Relaxed structures: Li2GeTe3

In Li2GeTe3, every Te atom was replaced by S or Se. Each began in the structure of Li2GeTe3, and the atoms and the lattice relaxed within its symmetry.

Li2GeTe3 (Imm2), relaxed in BLYP:
{"group": "Imm2", "cell": {"a": 4.468, "b": 13.535, "c": 6.541}, "sites": [["Ge", "2a", 0, 0, 0.0364], ["Li", "4d", 0, 0.3329, 0.9977], ["Te", "2b", 0, 0.5, 0.276], ["Te", "4d", 0, 0.1639, 0.2495]]}

Li2GeS3 (Imm2), relaxed in BLYP:
{"group": "Imm2", "cell": {"a": 3.821, "b": 11.777, "c": 5.758}, "sites": [["Ge", "2a", 0, 0, 0.9594], ["Li", "4d", 0, 0.332, 0.0014], ["S", "2b", 0, 0.5, 0.7148], ["S", "4d", 0, 0.1599, 0.7581]]}

Li2GeSe3 (Imm2), relaxed in BLYP:
{"group": "Imm2", "cell": {"a": 4.07, "b": 12.419, "c": 6.059}, "sites": [["Ge", "2a", 0, 0, 0.9596], ["Li", "4d", 0, 0.3325, 0.0029], ["Se", "2b", 0, 0.5, 0.7189], ["Se", "4d", 0, 0.1622, 0.7544]]}
